Relaxed structures: Ge

In pure Ge, one Ge atom in 32 (site 2 of 2) was replaced by B, P or As. All runs used one cell of 32 atoms, in which the atoms and the lattice relaxed.

Ge (R-3), relaxed in r2SCAN (our DFT code):
{"group": "R-3", "cell": {"a": 9.888, "c": 5.913}, "sites": [["Ge", "6c", 0, 0, 0.2874], ["Ge", "18f", 0.0366, 0.7693, 0.2461]]}

B substituting for Ge (site 2 of 2) in Ge (R-3), 1 in 32, relaxed in r2SCAN (our DFT code):
{"group": "R3", "cell": {"a": 9.749, "c": 23.594}, "sites": [["B", "3a", 0, 0, 0.8267], ["Ge", "3a", 0, 0, 0.0719], ["Ge", "3a", 0, 0, 0.1779], ["Ge", "3a", 0, 0, 0.3217], ["Ge", "3a", 0, 0, 0.428], ["Ge", "3a", 0, 0, 0.5709], ["Ge", "3a", 0, 0, 0.6776], ["Ge", "3a", 0, 0, 0.9187], ["Ge", "9b", 0.0192, 0.7543, 0.0638], ["Ge", "9b", 0.0327, 0.7645, 0.3107], ["Ge", "9b", 0.0334, 0.8, 0.8122], ["Ge", "9b", 0.0392, 0.7681, 0.559], ["Ge", "9b", 0.0992, 0.3969, 0.3559], ["Ge", "9b", 0.1015, 0.4023, 0.6059], ["Ge", "9b", 0.1022, 0.3989, 0.8556], ["Ge", "9b", 0.1085, 0.3963, 0.1057]]}

B substituting for Ge (site 2 of 2) in Ge (R-3), 1 in 32, relaxed in PBEsol (GPAW):
{"group": "R3", "cell": {"a": 9.717, "c": 23.372}, "sites": [["B", "3a", 0, 0, 0.8253], ["Ge", "3a", 0, 0, 0.0712], ["Ge", "3a", 0, 0, 0.1788], ["Ge", "3a", 0, 0, 0.3212], ["Ge", "3a", 0, 0, 0.429], ["Ge", "3a", 0, 0, 0.5703], ["Ge", "3a", 0, 0, 0.6786], ["Ge", "3a", 0, 0, 0.9183], ["Ge", "9b", 0.0157, 0.7526, 0.0616], ["Ge", "9b", 0.0313, 0.7641, 0.3078], ["Ge", "9b", 0.0348, 0.8035, 0.81], ["Ge", "9b", 0.0419, 0.7704, 0.5561], ["Ge", "9b", 0.1013, 0.3956, 0.3586], ["Ge", "9b", 0.1029, 0.4034, 0.6088], ["Ge", "9b", 0.1036, 0.3988, 0.8582], ["Ge", "9b", 0.1115, 0.3946, 0.1079]]}

P substituting for Ge (site 2 of 2) in Ge (R-3), 1 in 32, relaxed in r2SCAN (our DFT code):
{"group": "R3", "cell": {"a": 9.879, "c": 23.704}, "sites": [["Ge", "3a", 0, 0, 0.0711], ["Ge", "3a", 0, 0, 0.1771], ["Ge", "3a", 0, 0, 0.3218], ["Ge", "3a", 0, 0, 0.4279], ["Ge", "3a", 0, 0, 0.5722], ["Ge", "3a", 0, 0, 0.6784], ["Ge", "3a", 0, 0, 0.9271], ["Ge", "9b", 0.0328, 0.7653, 0.061], ["Ge", "9b", 0.0359, 0.7727, 0.8126], ["Ge", "9b", 0.0364, 0.7697, 0.5618], ["Ge", "9b", 0.0373, 0.7702, 0.3113], ["Ge", "9b", 0.1008, 0.3986, 0.3554], ["Ge", "9b", 0.101, 0.3986, 0.6047], ["Ge", "9b", 0.1011, 0.3997, 0.8548], ["Ge", "9b", 0.105, 0.399, 0.1051], ["P", "3a", 0, 0, 0.8244]]}

P substituting for Ge (site 2 of 2) in Ge (R-3), 1 in 32, relaxed in PBEsol (GPAW):
{"group": "R3", "cell": {"a": 9.861, "c": 23.417}, "sites": [["Ge", "3a", 0, 0, 0.0704], ["Ge", "3a", 0, 0, 0.1784], ["Ge", "3a", 0, 0, 0.3212], ["Ge", "3a", 0, 0, 0.4292], ["Ge", "3a", 0, 0, 0.5711], ["Ge", "3a", 0, 0, 0.6795], ["Ge", "3a", 0, 0, 0.9286], ["Ge", "9b", 0.0311, 0.7652, 0.058], ["Ge", "9b", 0.0375, 0.7762, 0.8098], ["Ge", "9b", 0.038, 0.7716, 0.3082], ["Ge", "9b", 0.0385, 0.7716, 0.5588], ["Ge", "9b", 0.1023, 0.3989, 0.6077], ["Ge", "9b", 0.1026, 0.4001, 0.8576], ["Ge", "9b", 0.1028, 0.3983, 0.3583], ["Ge", "9b", 0.1083, 0.398, 0.1075], ["P", "3a", 0, 0, 0.824]]}

As substituting for Ge (site 2 of 2) in Ge (R-3), 1 in 32, relaxed in r2SCAN (our DFT code):
{"group": "R3", "cell": {"a": 9.918, "c": 23.702}, "sites": [["As", "3a", 0, 0, 0.8215], ["Ge", "3a", 0, 0, 0.0712], ["Ge", "3a", 0, 0, 0.1775], ["Ge", "3a", 0, 0, 0.322], ["Ge", "3a", 0, 0, 0.4282], ["Ge", "3a", 0, 0, 0.5724], ["Ge", "3a", 0, 0, 0.6785], ["Ge", "3a", 0, 0, 0.9285], ["Ge", "9b", 0.0345, 0.7693, 0.5623], ["Ge", "9b", 0.0374, 0.7646, 0.8125], ["Ge", "9b", 0.0376, 0.7709, 0.3117], ["Ge", "9b", 0.038, 0.77, 0.0608], ["Ge", "9b", 0.1013, 0.4002, 0.8549], ["Ge", "9b", 0.102, 0.3996, 0.3551], ["Ge", "9b", 0.1021, 0.3981, 0.6045], ["Ge", "9b", 0.1025, 0.3999, 0.105]]}

As substituting for Ge (site 2 of 2) in Ge (R-3), 1 in 32, relaxed in PBEsol (GPAW):
{"group": "R3", "cell": {"a": 9.898, "c": 23.429}, "sites": [["As", "3a", 0, 0, 0.8214], ["Ge", "3a", 0, 0, 0.0701], ["Ge", "3a", 0, 0, 0.1784], ["Ge", "3a", 0, 0, 0.321], ["Ge", "3a", 0, 0, 0.4292], ["Ge", "3a", 0, 0, 0.5713], ["Ge", "3a", 0, 0, 0.6795], ["Ge", "3a", 0, 0, 0.9304], ["Ge", "9b", 0.0359, 0.7708, 0.5592], ["Ge", "9b", 0.0382, 0.7709, 0.0578], ["Ge", "9b", 0.0389, 0.7725, 0.3087], ["Ge", "9b", 0.0399, 0.768, 0.8097], ["Ge", "9b", 0.1024, 0.4012, 0.8578], ["Ge", "9b", 0.1037, 0.3981, 0.6074], ["Ge", "9b", 0.1039, 0.3997, 0.3579], ["Ge", "9b", 0.1049, 0.3999, 0.1076]]}
